Relaxed structures: Mg4CdZnS6

In Mg4CdZnS6, every Zn atom was replaced by Be, Sn or Hg. Each began in the structure of Mg4CdZnS6, and the atoms and the lattice relaxed within its symmetry.

Mg4CdZnS6 (P2/m), relaxed in BLYP (VASP):
{"group": "P2/m", "cell": {"a": 6.546, "b": 3.774, "c": 9.234, "beta": 90.01}, "sites": [["Cd", "1e", 0.5, 0.5, 0], ["Mg", "2m", 0.3328, 0, 0.6654], ["Mg", "2n", 0.1662, 0.5, 0.3368], ["S", "1c", 0, 0, 0.5], ["S", "1h", 0.5, 0.5, 0.5], ["S", "2m", 0.3247, 0, 0.1758], ["S", "2n", 0.1572, 0.5, 0.8314], ["Zn", "1a", 0, 0, 0]]}

Mg4CdZnS6 (P2/m), relaxed in SCAN (VASP):
{"group": "P2/m", "cell": {"a": 6.398, "b": 3.686, "c": 9.016, "beta": 90.09}, "sites": [["Cd", "1e", 0.5, 0.5, 0], ["Mg", "2m", 0.3329, 0, 0.6672], ["Mg", "2n", 0.166, 0.5, 0.3366], ["S", "1c", 0, 0, 0.5], ["S", "1h", 0.5, 0.5, 0.5], ["S", "2m", 0.3223, 0, 0.1728], ["S", "2n", 0.1569, 0.5, 0.8339], ["Zn", "1a", 0, 0, 0]]}

Mg4CdZnS6 (P2/m), relaxed in optB88-vdW (SIESTA):
{"group": "P2/m", "cell": {"a": 6.474, "b": 3.732, "c": 9.128, "beta": 90.06}, "sites": [["Cd", "1e", 0.5, 0.5, 0], ["Mg", "2m", 0.3333, 0, 0.668], ["Mg", "2n", 0.1665, 0.5, 0.3375], ["S", "1c", 0, 0, 0.5], ["S", "1h", 0.5, 0.5, 0.5], ["S", "2m", 0.3228, 0, 0.1731], ["S", "2n", 0.157, 0.5, 0.8334], ["Zn", "1a", 0, 0, 0]]}

Mg4CdBeS6 (P2/m), unstable to distortion according to a learned potential, relaxed in PBEsol (our DFT code):
{"group": "P2/m", "cell": {"a": 6.313, "b": 3.638, "c": 8.872, "beta": 90.55}, "sites": [["Be", "1a", 0, 0, 0], ["Cd", "1e", 0.5, 0.5, 0], ["Mg", "2m", 0.3326, 0, 0.6739], ["Mg", "2n", 0.1642, 0.5, 0.3359], ["S", "1c", 0, 0, 0.5], ["S", "1h", 0.5, 0.5, 0.5], ["S", "2m", 0.302, 0, 0.1622], ["S", "2n", 0.1513, 0.5, 0.8442]]}

Mg4CdBeS6 (P2/m), unstable to distortion according to a learned potential, relaxed in r2SCAN (our DFT code):
{"group": "P2/m", "cell": {"a": 6.369, "b": 3.694, "c": 8.961, "beta": 91.44}, "sites": [["Be", "1a", 0, 0, 0], ["Cd", "1e", 0.5, 0.5, 0], ["Mg", "2m", 0.328, 0, 0.6673], ["Mg", "2n", 0.1574, 0.5, 0.3327], ["S", "1c", 0, 0, 0.5], ["S", "1h", 0.5, 0.5, 0.5], ["S", "2m", 0.2766, 0, 0.1546], ["S", "2n", 0.1745, 0.5, 0.8308]]}

Mg4CdBeS6 (P2/m), unstable to distortion according to a learned potential, relaxed in SCAN (VASP):
{"group": "P2/m", "cell": {"a": 6.364, "b": 3.684, "c": 8.944, "beta": 91.53}, "sites": [["Be", "1a", 0, 0, 0], ["Cd", "1e", 0.5, 0.5, 0], ["Mg", "2m", 0.327, 0, 0.6661], ["Mg", "2n", 0.1565, 0.5, 0.3324], ["S", "1c", 0, 0, 0.5], ["S", "1h", 0.5, 0.5, 0.5], ["S", "2m", 0.2728, 0, 0.1541], ["S", "2n", 0.1774, 0.5, 0.8286]]}

Mg4CdSnS6 (P2/m), relaxed in r2SCAN (our DFT code):
{"group": "P2/m", "cell": {"a": 6.532, "b": 3.776, "c": 9.379, "beta": 90.11}, "sites": [["Cd", "1e", 0.5, 0.5, 0], ["Mg", "2m", 0.3336, 0, 0.6566], ["Mg", "2n", 0.1674, 0.5, 0.3401], ["S", "1c", 0, 0, 0.5], ["S", "1h", 0.5, 0.5, 0.5], ["S", "2m", 0.3426, 0, 0.183], ["S", "2n", 0.1747, 0.5, 0.8105], ["Sn", "1a", 0, 0, 0]]}

Mg4CdSnS6 (P2/m), relaxed in BLYP (VASP):
{"group": "P2/m", "cell": {"a": 6.667, "b": 3.856, "c": 9.564, "beta": 90.1}, "sites": [["Cd", "1e", 0.5, 0.5, 0], ["Mg", "2m", 0.3336, 0, 0.657], ["Mg", "2n", 0.1677, 0.5, 0.3417], ["S", "1c", 0, 0, 0.5], ["S", "1h", 0.5, 0.5, 0.5], ["S", "2m", 0.3424, 0, 0.1858], ["S", "2n", 0.1734, 0.5, 0.8076], ["Sn", "1a", 0, 0, 0]]}

Mg4CdSnS6 (P2/m), relaxed in SCAN (VASP):
{"group": "P2/m", "cell": {"a": 6.514, "b": 3.765, "c": 9.353, "beta": 90.12}, "sites": [["Cd", "1e", 0.5, 0.5, 0], ["Mg", "2m", 0.3335, 0, 0.6564], ["Mg", "2n", 0.1674, 0.5, 0.3402], ["S", "1c", 0, 0, 0.5], ["S", "1h", 0.5, 0.5, 0.5], ["S", "2m", 0.3427, 0, 0.1835], ["S", "2n", 0.1746, 0.5, 0.8098], ["Sn", "1a", 0, 0, 0]]}

Mg4CdHgS6 (P2/m), unstable to distortion according to a learned potential, relaxed in PBEsol (our DFT code):
{"group": "P2/m", "cell": {"a": 6.464, "b": 3.733, "c": 9.136, "beta": 90.0}, "sites": [["Cd", "1e", 0.5, 0.5, 0], ["Hg", "1a", 0, 0, 0], ["Mg", "2m", 0.3331, 0, 0.6607], ["Mg", "2n", 0.1664, 0.5, 0.3367], ["S", "1c", 0, 0, 0.5], ["S", "1h", 0.5, 0.5, 0.5], ["S", "2m", 0.3358, 0, 0.1771], ["S", "2n", 0.1694, 0.5, 0.8213]]}

Mg4CdHgS6 (P2/m), unstable to distortion according to a learned potential, relaxed in r2SCAN (our DFT code):
{"group": "P2/m", "cell": {"a": 6.498, "b": 3.753, "c": 9.215, "beta": 90.08}, "sites": [["Cd", "1e", 0.5, 0.5, 0], ["Hg", "1a", 0, 0, 0], ["Mg", "2m", 0.3332, 0, 0.6602], ["Mg", "2n", 0.1659, 0.5, 0.3373], ["S", "1c", 0, 0, 0.5], ["S", "1h", 0.5, 0.5, 0.5], ["S", "2m", 0.3348, 0, 0.1784], ["S", "2n", 0.1704, 0.5, 0.8192]]}

Mg4CdHgS6 (P2/m), unstable to distortion according to a learned potential, relaxed in SCAN (VASP):
{"group": "P2/m", "cell": {"a": 6.483, "b": 3.744, "c": 9.189, "beta": 90.06}, "sites": [["Cd", "1e", 0.5, 0.5, 0], ["Hg", "1a", 0, 0, 0], ["Mg", "2m", 0.3331, 0, 0.6598], ["Mg", "2n", 0.1659, 0.5, 0.3374], ["S", "1c", 0, 0, 0.5], ["S", "1h", 0.5, 0.5, 0.5], ["S", "2m", 0.3349, 0, 0.1794], ["S", "2n", 0.1705, 0.5, 0.8185]]}

Mg4CdHgS6 (P2/m), unstable to distortion according to a learned potential, relaxed in optB88-vdW (SIESTA):
{"group": "P2/m", "cell": {"a": 6.554, "b": 3.785, "c": 9.301, "beta": 90.01}, "sites": [["Cd", "1e", 0.5, 0.5, 0], ["Hg", "1a", 0, 0, 0], ["Mg", "2m", 0.3332, 0, 0.3398], ["Mg", "2n", 0.1666, 0.5, 0.6622], ["S", "1c", 0, 0, 0.5], ["S", "1h", 0.5, 0.5, 0.5], ["S", "2m", 0.3362, 0, 0.8204], ["S", "2n", 0.1696, 0.5, 0.1817]]}

Mg4CdSnS6 (P2/m), held on the lattice of Mg4CdZnS6, relaxed in HSE06 (our DFT code):
{"group": "P2/m", "cell": {"a": 6.408, "b": 3.695, "c": 9.039, "beta": 90.05}, "sites": [["Cd", "1e", 0.5, 0.5, 0], ["Mg", "2m", 0.3337, 0, 0.6552], ["Mg", "2n", 0.1672, 0.5, 0.3401], ["S", "1c", 0, 0, 0.5], ["S", "1h", 0.5, 0.5, 0.5], ["S", "2m", 0.3423, 0, 0.1843], ["S", "2n", 0.1754, 0.5, 0.8097], ["Sn", "1a", 0, 0, 0]]}

Mg4CdSnS6 (P2/m), held on the lattice of Mg4CdZnS6, relaxed in PBEsol (our DFT code):
{"group": "P2/m", "cell": {"a": 6.378, "b": 3.678, "c": 8.984, "beta": 90.09}, "sites": [["Cd", "1e", 0.5, 0.5, 0], ["Mg", "2m", 0.3336, 0, 0.6553], ["Mg", "2n", 0.1671, 0.5, 0.3392], ["S", "1c", 0, 0, 0.5], ["S", "1h", 0.5, 0.5, 0.5], ["S", "2m", 0.3427, 0, 0.1832], ["S", "2n", 0.1757, 0.5, 0.8108], ["Sn", "1a", 0, 0, 0]]}

Mg4CdSnS6 (P2/m), held on the lattice of Mg4CdZnS6, relaxed in r2SCAN (our DFT code):
{"group": "P2/m", "cell": {"a": 6.415, "b": 3.698, "c": 9.045, "beta": 90.06}, "sites": [["Cd", "1e", 0.5, 0.5, 0], ["Mg", "2m", 0.3338, 0, 0.6555], ["Mg", "2n", 0.1672, 0.5, 0.34], ["S", "1c", 0, 0, 0.5], ["S", "1h", 0.5, 0.5, 0.5], ["S", "2m", 0.342, 0, 0.1841], ["S", "2n", 0.1751, 0.5, 0.81], ["Sn", "1a", 0, 0, 0]]}

Mg4CdSnS6 (P2/m), held on the lattice of Mg4CdZnS6, relaxed in BLYP (VASP):
{"group": "P2/m", "cell": {"a": 6.547, "b": 3.774, "c": 9.234, "beta": 90.01}, "sites": [["Cd", "1e", 0.5, 0.5, 0], ["Mg", "2m", 0.3339, 0, 0.6556], ["Mg", "2n", 0.1673, 0.5, 0.3412], ["S", "1c", 0, 0, 0.5], ["S", "1h", 0.5, 0.5, 0.5], ["S", "2m", 0.3418, 0, 0.1867], ["S", "2n", 0.1746, 0.5, 0.8074], ["Sn", "1a", 0, 0, 0]]}

Mg4CdSnS6 (P2/m), held on the lattice of Mg4CdZnS6, relaxed in SCAN (VASP):
{"group": "P2/m", "cell": {"a": 6.398, "b": 3.686, "c": 9.016, "beta": 90.08}, "sites": [["Cd", "1e", 0.5, 0.5, 0], ["Mg", "2m", 0.3339, 0, 0.6552], ["Mg", "2n", 0.1671, 0.5, 0.3402], ["S", "1c", 0, 0, 0.5], ["S", "1h", 0.5, 0.5, 0.5], ["S", "2m", 0.3415, 0, 0.1851], ["S", "2n", 0.1752, 0.5, 0.8094], ["Sn", "1a", 0, 0, 0]]}
